Cubic Mo3TlN from first principles

Mo3TlN was modelled from Ti3TlN (Pm-3m) by replacing Ti by Mo.

PBE: plane-wave DFT (VASP), gave the structure
PET-OMat-S: machine-learned potential, relaxed for itself

Computing times, on virtual CPUs of a shared server
Method | k-points | One run
PBE (VASP) | 8×8×8 | 41 s on 1 CPU
r2SCAN (VASP) | 8×8×8 | 2.9 min on 1 CPU
PET-OMat-S | n/a | under 1 s on 1 CPU
One run is the wall time to compute the 5-atom cell from scratch, at fixed geometry with those k-points, plus any analysis of its bands, orbitals and charges, which differs between methods.

The density of states is a broadened average over interpolated bands, and can be 20% or more from the value at the Fermi level itself.

Property | Method and value
Formation energy (eV/atom) | PBE gives 0.135, PET-OMat-S gives 0.112
Volume per atom (Å³) | PBE gives 14.81, PET-OMat-S gives 14.76
Bulk modulus (GPa) | PBE gives 229, PET-OMat-S gives 222
Density of states at E_F (states/eV per atom) | PBE gives 0.62
Shear modulus (GPa) | PBE gives 119, PET-OMat-S gives 104
Debye temperature from elasticity (K) | PBE gives 436, PET-OMat-S gives 409

It has no band gap in PBE, and the states at the Fermi level are mainly Mo d.

At 0 K, PET-OMat-S finds it unstable, with imaginary vibration at the zone centre (down to 41i cm⁻¹). In PBE it is unstable against its elements.

data_Mo3TlN
_symmetry_space_group_name_H-M 'Pm-3m'
_symmetry_Int_Tables_number 221
_cell_length_a 4.199
_cell_length_b 4.199
_cell_length_c 4.199
_cell_angle_alpha 90
_cell_angle_beta 90
_cell_angle_gamma 90
loop_
_atom_site_label
_atom_site_fract_x
_atom_site_fract_y
_atom_site_fract_z
N1 0.5 0.5 0.5
Mo1 0 0.5 0.5
Tl1 0 0 0